Relaxed structures from a DFT study of Mo on Si's site in HfSiO4 (I41/amd)

They can include metastable forms and reference structures, such as a clean host or a free molecule. Learned potentials proposed many of the starting structures, and made any amorphous part.

A periodic cell (Hf16MoO64Si15, charge -3, atomic moments summing to 2.6 μB), relaxed in r2SCAN:
96
Lattice="6.5812 -6.5812 5.9708 6.5812 6.5812 5.9708 -6.5812 -6.5812 5.9708" pbc="T T T"
O -1.237 -1.619 2.698
O 1.221 -1.616 2.694
Si -0.006 -1.671 3.753
Hf 3.235 1.624 3.799
O 3.327 -2.868 4.168
O 3.316 -0.441 4.188
O -0.004 -2.918 4.806
O -0.002 -0.51 4.881
Hf -0.004 -5.061 5.217
Si 3.32 -1.661 5.255
O -4.485 -4.959 5.596
O 4.479 -4.941 5.604
O -2.079 -4.954 5.678
O 2.07 -4.953 5.676
O 4.517 1.653 5.67
O 2.088 1.644 5.76
O 2.086 -1.676 6.311
O 4.512 -1.635 6.353
O 6.617 -3.463 6.464
Si -3.328 -4.946 6.732
Si 3.315 -4.945 6.734
Hf -0.003 -1.697 6.708
Hf 6.573 5.091 6.731
Si 3.324 1.653 6.774
Hf 6.577 -1.541 6.93
O 6.571 -6.122 6.969
O -0.002 -6.154 7.1
O -0.004 -3.749 7.148
O 6.579 0.547 7.107
O 6.575 2.942 7.179
O -3.338 -6.155 7.813
O 3.322 -6.159 7.809
O -3.374 -3.725 7.81
O 3.358 -3.727 7.816
O 3.326 0.427 7.826
O 3.321 2.867 7.85
Hf -3.292 -8.213 8.226
Hf 3.278 -8.216 8.224
Si -0.006 -4.971 8.216
Mo 6.572 -4.274 8.214
Hf 3.298 -1.63 8.229
Si 6.575 1.722 8.229
O -1.243 -8.079 8.566
O 1.226 -8.096 8.573
O -1.225 -1.714 8.604
O 1.215 -1.715 8.605
O 5.269 -1.313 8.714
O 7.881 -1.329 8.714
O -1.227 -4.995 9.286
O 1.213 -4.996 9.29
O 5.361 1.644 9.315
O 7.791 1.645 9.314
O 5.303 -5.046 9.545
O 7.843 -5.032 9.543
Si -0.012 -8.267 9.629
Si 6.57 -1.916 9.599
Si -0.006 -1.743 9.676
Hf 3.278 1.623 9.729
Hf 9.874 1.625 9.733
Hf 3.334 -4.959 9.769
O -0.035 -9.748 10.134
O 3.237 -9.451 10.145
O 3.296 -2.866 10.132
O 9.858 -2.866 10.13
O 3.255 -7.025 10.154
O 3.216 -0.434 10.153
O 9.931 -0.432 10.157
O -0.007 -2.954 10.74
O -0.002 -0.527 10.725
O -0.006 -7.155 10.824
O 6.576 -0.544 10.794
O 6.569 -2.901 10.942
Hf -0.005 -11.581 11.103
Si 3.253 -8.239 11.227
Hf -0.008 -4.968 11.189
Hf 6.574 -5.004 11.245
Si 3.264 -1.655 11.212
Si 9.885 -1.656 11.213
O 2.051 -4.926 11.64
O 4.478 -4.944 11.731
O 4.49 -8.256 12.28
O 2.067 -8.195 12.327
O 2.058 -1.673 12.294
O 4.47 -1.654 12.289
O 8.677 -1.66 12.289
O 11.091 -1.673 12.294
Si 3.243 -4.929 12.745
Hf 6.575 -1.651 12.657
O 6.579 -6.204 13.099
O 6.569 -3.736 13.188
O 3.239 -6.151 13.801
O 3.251 -3.714 13.82
Hf 3.273 -8.21 14.202
Si 6.573 -4.992 14.198
O 5.311 -5.164 15.202
O 7.837 -5.146 15.204

A periodic cell (Hf16MoO64Si15, charge -3, atomic moments summing to 2.6 μB), relaxed in r2SCAN:
96
Lattice="6.5812 -6.5812 5.9708 6.5812 6.5812 5.9708 -6.5812 -6.5812 5.9708" pbc="T T T"
O -1.184 -1.661 2.64
O 1.253 -1.686 2.654
Si 0.032 -1.68 3.719
Hf 3.257 1.596 3.739
O 3.342 -2.898 4.14
O 3.316 -0.474 4.096
O 0.041 -2.909 4.789
O 0.036 -0.503 4.832
Hf 0.036 -4.99 5.215
Si 3.311 -1.663 5.2
O -2.032 -5.034 5.634
O 2.104 -4.973 5.619
O 4.518 -4.974 5.624
O -4.434 -4.909 5.562
O 4.52 1.589 5.631
O 2.092 1.61 5.67
O 4.535 -1.563 6.247
O 2.099 -1.692 6.253
Hf 6.63 -1.774 6.599
Si -3.276 -4.975 6.692
Si 3.308 -4.994 6.717
Hf 0.069 -1.694 6.707
Si 3.314 1.587 6.723
Hf 6.619 4.972 6.675
O 6.714 -6.214 6.959
O 0.015 -3.788 7.105
O 6.597 0.399 7.093
O 6.604 2.831 7.111
O 0.03 -6.211 7.15
O -3.303 -6.199 7.755
O 3.301 -6.235 7.763
O -3.252 -3.758 7.773
O 3.212 -3.798 7.797
O 3.291 0.379 7.801
O 3.357 2.816 7.784
Mo 6.559 -4.442 7.963
O 5.564 -2.791 8.031
Hf -3.274 -8.26 8.189
Hf 3.332 -8.287 8.198
Si 0.015 -4.985 8.211
Hf 3.525 -1.727 8.233
Si 6.602 1.611 8.183
O -1.197 -8.28 8.585
O 1.25 -8.298 8.592
O 1.27 -1.761 8.56
O -1.194 -1.726 8.591
O 7.759 -1.615 8.593
O 5.143 -0.89 9.155
O -1.217 -4.98 9.265
O 1.222 -4.991 9.291
O 7.829 1.598 9.263
O 5.411 1.708 9.293
O 7.871 -5.041 9.386
O 5.285 -5.128 9.466
Si 0.057 -1.747 9.637
Si 0.024 -8.274 9.653
Hf 3.339 -4.991 9.736
Si 6.503 -1.585 9.664
Hf 3.321 1.557 9.678
Hf 9.903 1.608 9.708
O 3.35 -9.498 10.096
O 3.283 -7.076 10.109
O 3.376 -2.889 10.114
O 9.879 -2.894 10.09
O 9.901 -0.472 10.115
O 2.993 -0.436 10.188
O 0.016 -9.489 10.738
O 0.037 -7.045 10.705
O 0.034 -2.943 10.736
O 6.526 -2.853 10.724
O 0.032 -0.53 10.691
O 6.838 -0.463 10.863
Hf 6.576 -4.993 11.105
Hf 0.063 -11.622 11.158
Si 3.344 -8.289 11.179
Hf 0.008 -4.987 11.187
Si 3.283 -1.665 11.182
Si 9.902 -1.695 11.183
O 2.083 -4.978 11.62
O 4.514 -4.98 11.691
O 11.124 -1.696 12.246
O 4.526 -1.611 12.234
O 2.137 -8.285 12.262
O 4.552 -8.272 12.258
O 2.11 -1.792 12.298
O 8.709 -1.748 12.279
Hf 6.623 -1.69 12.633
Si 3.282 -4.98 12.714
O 6.608 -6.21 13.095
O 6.588 -3.75 13.055
O 3.279 -6.206 13.779
O 3.29 -3.762 13.787
Si 6.602 -4.966 14.136
Hf 3.289 -8.273 14.174
O 5.367 -4.972 15.197
O 7.839 -4.92 15.184

A periodic cell (Hf16MoO64Si15, charge -3, atomic moments summing to 0.9 μB), relaxed in r2SCAN:
96
Lattice="6.5812 -6.5812 5.9708 6.5812 6.5812 5.9708 -6.5812 -6.5812 5.9708" pbc="T T T"
O -1.237 -1.618 2.696
O 1.223 -1.618 2.694
Si -0.006 -1.668 3.75
Hf 3.239 1.624 3.796
O 3.329 -2.868 4.168
O 3.314 -0.441 4.188
O -0.004 -2.912 4.806
O -0.001 -0.5 4.871
Hf -0.004 -5.061 5.218
Si 3.321 -1.661 5.256
O -4.483 -4.96 5.593
O 4.481 -4.945 5.606
O -2.078 -4.956 5.679
O 2.07 -4.953 5.675
O 4.513 1.652 5.668
O 2.086 1.636 5.755
O 2.085 -1.676 6.31
O 4.513 -1.639 6.355
O 6.62 -3.479 6.48
Si -3.328 -4.949 6.731
Si 3.314 -4.949 6.733
Hf -0.003 -1.695 6.705
Hf 6.574 5.09 6.729
Si 3.32 1.648 6.772
Hf 6.577 -1.549 6.94
O 6.58 -6.131 6.966
O -0.003 -6.153 7.104
O -0.004 -3.747 7.147
O 6.576 0.543 7.108
O 6.575 2.939 7.178
O -3.34 -6.157 7.814
O 3.315 -6.163 7.809
O -3.382 -3.726 7.808
O 3.364 -3.731 7.814
O 3.324 0.424 7.826
O 3.318 2.863 7.848
Hf -3.292 -8.215 8.224
Hf 3.278 -8.218 8.224
Si -0.008 -4.967 8.216
Mo 6.559 -4.26 8.219
Hf 3.303 -1.633 8.23
Si 6.576 1.718 8.228
O -1.242 -8.086 8.568
O 1.226 -8.101 8.574
O -1.225 -1.716 8.602
O 1.216 -1.717 8.604
O 5.27 -1.303 8.723
O 7.884 -1.312 8.721
O -1.229 -4.989 9.285
O 1.211 -4.993 9.289
O 5.363 1.644 9.317
O 7.792 1.645 9.315
O 5.291 -5.026 9.528
O 7.846 -4.99 9.532
Si -0.012 -8.267 9.634
Si 6.576 -1.913 9.601
Si -0.005 -1.747 9.674
Hf 3.279 1.622 9.729
Hf 9.876 1.625 9.732
Hf 3.321 -4.961 9.768
O 3.24 -9.452 10.143
O 3.294 -2.866 10.13
O 9.859 -2.865 10.129
O -0.031 -9.742 10.158
O 3.253 -7.026 10.155
O 3.214 -0.436 10.153
O 9.935 -0.431 10.158
O -0.007 -2.957 10.741
O -0.003 -0.53 10.721
O -0.007 -7.146 10.818
O 6.581 -0.541 10.801
O 6.564 -2.898 10.944
Hf -0.003 -11.589 11.107
Si 3.252 -8.242 11.227
Hf -0.01 -4.973 11.194
Hf 6.572 -4.996 11.245
Si 3.264 -1.656 11.212
Si 9.886 -1.656 11.213
O 2.053 -4.929 11.639
O 4.479 -4.944 11.725
O 4.49 -8.256 12.278
O 2.066 -8.201 12.329
O 2.06 -1.678 12.294
O 4.471 -1.653 12.288
O 8.677 -1.663 12.288
O 11.09 -1.674 12.294
Si 3.247 -4.93 12.744
Hf 6.575 -1.648 12.661
O 6.577 -6.205 13.097
O 6.57 -3.738 13.186
O 3.245 -6.152 13.8
O 3.253 -3.716 13.818
Hf 3.271 -8.211 14.201
Si 6.574 -4.995 14.196
O 5.314 -5.159 15.203
O 7.836 -5.145 15.203

A periodic cell (Hf16MoO64Si15, charge -4, atomic moments summing to 1.8 μB), relaxed in r2SCAN:
96
Lattice="6.5812 -6.5812 5.9708 6.5812 6.5812 5.9708 -6.5812 -6.5812 5.9708" pbc="T T T"
O 1.251 -1.64 2.631
O -1.166 -1.394 2.64
Si 0.161 -0.624 3.364
Hf 3.177 1.595 3.821
O 3.289 -2.907 4.157
O 3.251 -0.489 4.158
O -0.171 -2.966 4.999
O -0.03 -0.496 4.976
Si 3.249 -1.7 5.234
Hf -0.029 -4.871 5.269
O -2.09 -5.224 5.554
O 4.453 -4.961 5.625
O 2.054 -4.977 5.666
O -4.476 -4.879 5.685
O 4.484 1.615 5.72
O 2.045 1.65 5.665
O 2.049 -1.701 6.318
O 4.465 -1.637 6.307
Hf -0.09 -1.784 6.644
Si 3.275 -4.96 6.737
Si -3.202 -4.913 6.725
Hf 6.544 -1.701 6.7
Hf 6.568 4.96 6.667
Si 3.252 1.637 6.762
O 6.497 -6.19 6.942
O 6.427 -3.654 6.974
O 6.55 0.444 7.145
O -0.035 -6.217 7.191
O 6.548 2.879 7.153
O 0.096 -3.803 7.255
O -2.58 -3.577 7.353
O 3.259 -6.178 7.802
O -3.264 -6.134 7.818
O 3.274 -3.745 7.812
O 3.223 0.409 7.817
O 3.272 2.859 7.83
Hf -3.309 -8.243 8.207
Hf 3.366 -8.222 8.247
Hf 3.24 -1.679 8.207
Si 6.551 1.662 8.227
Si -0.028 -5.019 8.289
Mo 7.015 -4.961 8.493
O 8.627 -3.931 8.498
O -1.226 -8.214 8.617
O 1.235 -8.219 8.62
O -1.259 -1.683 8.614
O 1.212 -1.728 8.634
O 7.74 -1.545 8.619
O 5.305 -1.664 8.657
O 5.31 1.619 9.255
O 7.755 1.655 9.32
O -1.248 -5.017 9.368
O 1.19 -5.022 9.361
O 5.262 -4.978 9.464
Si 0.005 -8.219 9.677
Si -0.033 -1.691 9.661
Si 6.548 -1.659 9.709
Hf 3.281 1.611 9.745
Hf 9.831 1.581 9.73
Hf 3.3 -4.962 9.76
O 3.378 -9.455 10.147
O 3.2 -7.036 10.12
O 3.26 -2.897 10.141
O 3.226 -0.478 10.097
O 9.994 -2.897 10.172
O 9.85 -0.457 10.17
O -0.018 -9.452 10.698
O -0.009 -0.463 10.706
O -0.012 -7.034 10.795
O -0.03 -2.895 10.769
O 6.587 -2.888 10.787
O 6.564 -0.473 10.811
Si 3.293 -8.229 11.215
Hf -0.043 -4.961 11.234
Si 3.282 -1.671 11.193
Si 9.882 -1.674 11.216
Hf -0.035 -11.509 11.258
Hf 6.478 -4.986 11.275
O 2.01 -4.963 11.674
O 4.422 -4.97 11.722
O 2.05 -8.34 12.265
O 4.456 -7.96 12.284
O 2.076 -1.661 12.266
O 4.497 -1.689 12.27
O 8.659 -1.7 12.283
O 11.078 -1.683 12.308
Hf 6.591 -1.659 12.678
Si 3.203 -5 12.771
O 6.601 -6.185 13.175
O 6.565 -3.722 13.164
O 3.179 -6.206 13.847
O 3.234 -3.747 13.806
Hf 3.231 -8.455 14.159
Si 6.568 -4.965 14.226
O 5.326 -4.956 15.271
O 7.792 -4.933 15.299

A periodic cell (Hf16MoO64Si15, charge -4, atomic moments summing to 1.8 μB), relaxed in r2SCAN:
96
Lattice="6.5812 -6.5812 5.9708 6.5812 6.5812 5.9708 -6.5812 -6.5812 5.9708" pbc="T T T"
O -1.261 -1.803 2.583
O 1.115 -1.443 2.63
Si -0.126 -1.315 3.77
Hf 3.238 1.677 3.803
O 3.215 -2.82 4.116
O 3.288 -0.414 4.189
O -0.142 -2.735 4.768
O 0.646 -0.536 5.08
Hf -0.04 -4.839 5.201
Si 3.284 -1.647 5.244
O -4.522 -4.992 5.628
O 2.027 -4.9 5.629
O 4.429 -4.84 5.569
O -2.107 -4.949 5.656
O 4.556 1.649 5.665
O 2.14 1.69 5.746
O 4.542 -1.641 6.267
O 2.182 -1.828 6.42
Si -3.336 -4.925 6.731
Si 3.262 -4.935 6.697
Hf 6.593 -1.656 6.662
Hf 0.075 -1.642 6.705
Hf 6.522 4.958 6.7
Si 3.364 1.629 6.764
O 6.287 -6.22 6.873
O 6.643 -3.625 6.909
O -0.017 -6.129 7.106
O -0.015 -3.72 7.095
O 6.557 2.868 7.123
O 6.545 0.418 7.169
O 3.296 -6.217 7.681
O -3.364 -6.122 7.826
O -3.318 -3.674 7.752
O 3.308 -3.745 7.79
O 3.336 0.392 7.818
O 3.316 2.836 7.849
Hf -3.379 -8.183 8.224
Hf 3.289 -8.246 8.193
Si 0.001 -4.926 8.214
Hf 3.322 -1.708 8.236
Si 6.553 1.666 8.195
Mo 6.207 -4.907 8.397
O -1.278 -8.152 8.613
O 1.176 -8.205 8.564
O -1.236 -1.692 8.607
O 1.231 -1.703 8.621
O 5.382 -1.641 8.617
O 7.818 -1.626 8.638
O -1.26 -4.91 9.244
O 1.194 -4.916 9.293
O 5.344 1.658 9.297
O 7.771 1.708 9.281
O 7.855 -4.738 9.519
Si -0.029 -8.18 9.648
Hf 3.822 -5.014 9.592
Si -0.008 -1.669 9.665
Si 6.591 -1.627 9.709
Hf 3.264 1.624 9.719
Hf 9.853 1.68 9.69
O 5.57 -6.358 9.807
O 3.171 -7.068 10.044
O 3.355 -2.887 10.116
O 9.882 -2.821 10.082
O 3.268 -0.452 10.125
O 9.854 -0.392 10.129
O 3.249 -9.485 10.162
O -0.005 -9.419 10.665
O 0.011 -0.415 10.656
O 6.563 -0.36 10.746
O -0.001 -6.993 10.756
O -0.02 -2.857 10.767
O 6.586 -2.768 10.859
Hf -0.037 -11.504 11.21
Si 3.283 -8.213 11.172
Hf 6.631 -5.017 11.172
Hf 0.063 -4.92 11.155
Si 3.277 -1.681 11.193
Si 9.843 -1.634 11.176
O 4.502 -4.911 11.65
O 1.971 -4.942 11.771
O 4.519 -8.137 12.231
O 11.053 -1.712 12.232
O 2.094 -8.177 12.278
O 2.049 -1.668 12.264
O 4.468 -1.605 12.292
O 8.634 -1.649 12.251
Si 3.265 -4.91 12.686
Hf 6.555 -1.628 12.668
O 6.556 -3.693 13.141
O 6.517 -6.193 13.209
O 3.305 -6.116 13.797
O 3.281 -3.684 13.776
Hf 3.295 -8.204 14.159
Si 6.559 -4.919 14.19
O 7.799 -4.929 15.245
O 5.337 -4.887 15.264

A periodic cell (Hf42MoO168Si41, charge +2), relaxed in r2SCAN:
252
Lattice="-13.1625 0 5.9708 -6.5812 -13.1625 0 3.2906 3.2906 14.927" pbc="T T T"
O -4.518 -8.214 0.327
Si -3.288 -4.935 0.743
O -6.589 -12.843 1.111
O -6.586 -10.189 1.11
O -9.866 -12.727 1.836
O -3.294 -6.152 1.824
O -3.283 -3.72 1.826
Mo -6.585 -11.516 2.239
Si -6.579 -4.886 2.25
Hf -3.296 -1.653 2.242
O -7.795 -8.232 2.643
O -5.371 -8.231 2.642
O -1.21 -1.639 2.646
O -5.362 -1.628 2.658
O -12.003 -11.517 3.323
O -7.795 -4.924 3.323
O -5.363 -4.922 3.321
O -7.909 -11.517 3.369
Si -6.583 -8.232 3.731
Hf -9.871 -4.937 3.733
Hf -3.289 -4.934 3.734
Si -6.581 -1.639 3.736
Hf -10.024 -11.516 3.767
O -9.867 -7.019 4.141
O -3.299 -7.016 4.138
O -9.867 -2.86 4.143
O -3.282 -2.852 4.141
O -9.884 -9.454 4.151
O -3.298 -0.418 4.153
O -13.175 -9.464 4.81
O -6.582 -9.5 4.767
O -13.165 -7.037 4.809
O -6.582 -7.03 4.821
O -6.579 -2.857 4.813
O -6.589 -0.423 4.817
O 0.002 -0.373 4.77
Hf -13.209 -11.526 5.245
Si -9.873 -8.23 5.227
Hf -13.161 -4.989 5.206
Hf -6.582 -4.93 5.224
Si -9.872 -1.645 5.223
Si -3.287 -1.642 5.229
Hf -6.58 -11.518 5.39
O -15.278 -11.52 5.633
O -11.091 -4.946 5.635
O -8.656 -4.94 5.635
O -4.508 -4.933 5.632
O -2.074 -4.929 5.631
O -17.741 -11.518 5.681
O -11.113 -11.517 5.651
O -8.668 -11.514 5.659
O -15.247 -8.241 6.306
O -11.089 -8.233 6.306
O -8.648 -8.24 6.298
O -4.518 -8.241 6.295
O -11.095 -1.658 6.3
O -8.661 -1.638 6.309
O -4.504 -1.644 6.306
O -2.063 -1.63 6.3
Si -16.479 -11.519 6.722
Si -9.886 -11.515 6.733
Hf -13.164 -8.246 6.717
Hf -6.585 -8.2 6.732
Si -9.873 -4.942 6.715
Si -3.29 -4.93 6.711
Hf -13.157 -1.801 6.687
Hf -6.579 -1.653 6.719
O -13.166 -10.313 7.131
O -13.165 -6.188 7.13
O -6.582 -6.15 7.129
O -13.16 -3.778 7.131
O -6.583 -3.721 7.125
O -6.583 0.424 7.133
O -6.576 -10.306 7.16
O 0.007 0.435 7.16
O -16.473 -10.307 7.807
O -9.874 -10.297 7.805
O -9.871 -6.156 7.795
O -3.294 -6.149 7.785
O -9.878 -3.723 7.794
O -3.287 -3.714 7.792
O -9.889 0.431 7.808
O -3.293 0.429 7.803
Si -13.12 -11.526 8.209
Hf -16.446 -8.217 8.208
Hf -9.878 -8.224 8.213
Hf -3.289 -8.222 8.188
Si -13.162 -4.989 8.221
Si -6.583 -4.932 8.21
Hf -9.86 -1.659 8.211
Hf -3.29 -1.642 8.213
Si 0.012 1.646 8.258
O -14.381 -8.244 8.625
O -11.949 -8.24 8.623
O -7.797 -8.224 8.618
O -5.367 -8.224 8.618
O -11.949 -1.64 8.615
O -7.795 -1.643 8.625
O -5.364 -1.643 8.621
O -1.209 -1.645 8.62
O -18.421 -11.52 9.34
O -14.331 -11.521 9.295
O -11.918 -11.519 9.293
O -14.379 -4.952 9.291
O -11.946 -4.953 9.293
O -7.799 -4.933 9.288
O -5.366 -4.932 9.286
O -1.21 1.646 9.31
O 1.236 1.646 9.308
Hf -16.305 -11.52 9.741
Hf -9.858 -11.512 9.712
Si -13.163 -8.237 9.705
Si -6.583 -8.224 9.701
Hf -9.869 -4.936 9.703
Hf -3.291 -4.919 9.688
Si -13.16 -1.641 9.706
Si -6.577 -1.641 9.705
Si 0.005 -1.645 9.706
O -16.446 -9.454 10.12
O -9.867 -9.439 10.118
O -9.875 -7.007 10.113
O -3.296 -7 10.09
O -9.877 -2.855 10.112
O -3.288 -2.851 10.112
O -9.859 -0.422 10.123
O -3.281 -0.42 10.115
O -13.159 -9.451 10.787
O -6.581 -9.44 10.784
O -13.165 -7.017 10.781
O -6.585 -7.009 10.783
O -6.579 -2.857 10.784
O -13.16 -2.843 10.793
O -6.575 -0.423 10.783
O 0.008 -0.428 10.784
Si -3.301 -8.224 11.141
Si -16.457 -8.228 11.192
Si -9.878 -8.221 11.193
Hf -13.16 -4.944 11.195
Hf -6.583 -4.927 11.191
Si -9.87 -1.645 11.199
Si -3.286 -1.636 11.193
Hf -6.533 1.643 11.218
Hf 0.013 1.642 11.213
O -17.653 -11.522 11.631
O -15.209 -11.521 11.619
O -11.088 -4.932 11.606
O -8.653 -4.935 11.605
O -4.509 -4.919 11.596
O -2.074 -4.92 11.596
O 2.085 1.631 11.608
O -4.483 1.657 11.614
O -2.056 1.661 11.617
O -4.509 -8.224 12.241
O -15.242 -8.226 12.272
O -11.088 -8.222 12.278
O -8.658 -8.219 12.273
O -11.094 -1.632 12.271
O -8.655 -1.646 12.278
O -4.501 -1.628 12.275
O -2.071 -1.63 12.275
Hf -13.163 -8.226 12.686
Hf -6.611 -8.221 12.671
Si -9.87 -4.932 12.684
Si -3.291 -4.913 12.668
Hf -13.159 -1.672 12.706
Hf -6.578 -1.646 12.688
Hf 0.003 -1.648 12.687
Si -9.849 1.641 12.702
Si -3.268 1.668 12.694
O -13.146 -10.301 13.104
O -6.558 -10.29 13.11
O -13.163 -6.152 13.094
O -6.567 -6.159 13.104
O -13.161 -3.722 13.1
O -6.579 -3.72 13.097
O -6.561 0.431 13.103
O 0.008 0.433 13.103
O -3.294 -6.136 13.74
O -16.437 -10.302 13.769
O -9.856 -10.282 13.772
O -9.867 -6.148 13.765
O -9.871 -3.718 13.764
O -3.289 -3.692 13.755
O -9.853 0.425 13.776
O -3.277 0.452 13.771
Hf -3.303 -8.225 14.013
Hf -9.879 -8.214 14.179
Si -13.162 -4.941 14.179
Si -6.579 -4.935 14.176
Hf -9.863 -1.652 14.183
Hf -3.287 -1.595 14.163
Si -6.566 1.646 14.185
Si 0.01 1.648 14.183
O -14.382 -8.227 14.586
O -11.948 -8.222 14.593
O -7.78 -8.223 14.584
O -5.313 -8.225 14.636
O -11.943 -1.648 14.592
O -7.789 -1.647 14.592
O -5.354 -1.64 14.594
O -1.215 -1.638 14.592
O -14.379 -4.936 15.255
O -11.947 -4.938 15.258
O -7.79 -4.94 15.262
O -5.356 -4.924 15.253
O -7.784 1.642 15.261
O 1.233 1.633 15.258
O -5.353 1.651 15.266
O -1.203 1.658 15.267
Hf -3.293 -4.781 15.636
Si -13.169 -8.226 15.667
Si -6.579 -8.225 15.674
Hf -9.873 -4.932 15.666
Si -6.573 -1.644 15.672
Hf -9.85 1.631 15.674
Hf -3.284 1.666 15.677
O -16.456 -9.451 16.066
O -9.883 -9.433 16.085
O -9.884 -7.004 16.083
O -9.868 -2.87 16.082
O -3.288 -2.806 16.085
O -9.866 -0.439 16.088
O -3.285 -0.394 16.089
O -13.172 -9.441 16.752
O -13.175 -7.013 16.752
O -6.577 -7.014 16.763
O -13.162 -2.861 16.755
O -6.571 -2.862 16.752
O -6.576 -0.431 16.756
Si -9.918 -8.219 17.155
Hf -13.164 -4.933 17.16
Hf -6.592 -4.925 17.165
Si -9.868 -1.657 17.164
Hf -6.571 1.641 17.165
O -8.658 -4.952 17.579
O -11.094 -4.95 17.576
O -8.645 1.63 17.573
O -4.505 1.659 17.584
O -15.255 -8.225 18.212
O -11.121 -8.226 18.245
O -11.084 -1.662 18.246
O -8.653 -1.665 18.245
Hf -13.166 -8.227 18.639
Si -9.861 1.624 18.649
Si -9.879 -4.959 18.653
O -13.186 -6.164 19.076
O -13.162 -3.723 19.068
O -6.6 2.871 19.079
O -9.863 0.4 19.731
O -9.867 2.848 19.717
Si -13.168 -4.939 20.147
O -11.941 -1.652 20.563
